Crystal record: MoGeSi (Cmcm)

The starting structure is that of MoGe2 (I4/mmm), with 1/2 of the Ge replaced by Si in one ordered arrangement.

How was it computed?
The geometry is from PBE (GPAW, 500 eV cutoff) under symmetry constraints. Values from the machine-learned potential SevenNet-0 follow a separate relaxation.

Computing times, on virtual CPUs of a shared server
Method | k-points | One run
PBE (GPAW) | 10×10×8 | 3.1 min on 2 CPUs
SevenNet-0 | n/a | under 1 s on 1 CPU
One run is the wall time to compute the 6-atom cell from scratch, at fixed geometry with those k-points, plus any analysis of its bands, orbitals and charges, which differs between methods.

The density of states is a broadened average over interpolated bands, and can be 20% or more from the value at the Fermi level itself. The orbitals' densities at the program's own Fermi level add up to more than the PBE density of states. Two such values in three are over 10% too low, and some by half.

What does the calculation predict?
Property | Method and value
Formation energy (eV/atom) | PBE gives −0.296, SevenNet-0 gives −0.374
Volume per atom (Å³) | PBE gives 14.47, SevenNet-0 gives 14.57
Bulk modulus (GPa) | SevenNet-0 gives 163
Density of states at E_F (states/eV per atom) | PBE gives 0.13

It has no band gap in PBE, and the states at the Fermi level are mainly Mo d.

What is known of its stability?
At 0 K, SevenNet-0 finds no imaginary vibration in a supercell of 48 atoms.

Where are the atoms?
data_MoGeSi
_symmetry_space_group_name_H-M 'Cmcm'
_symmetry_Int_Tables_number 63
_cell_length_a 4.64
_cell_length_b 8.074
_cell_length_c 4.634
_cell_angle_alpha 90
_cell_angle_beta 90
_cell_angle_gamma 90
loop_
_atom_site_label
_atom_site_fract_x
_atom_site_fract_y
_atom_site_fract_z
Si1 0 0.5865 0.25
Ge1 0 0.0866 0.75
Mo1 0 0.2542 0.25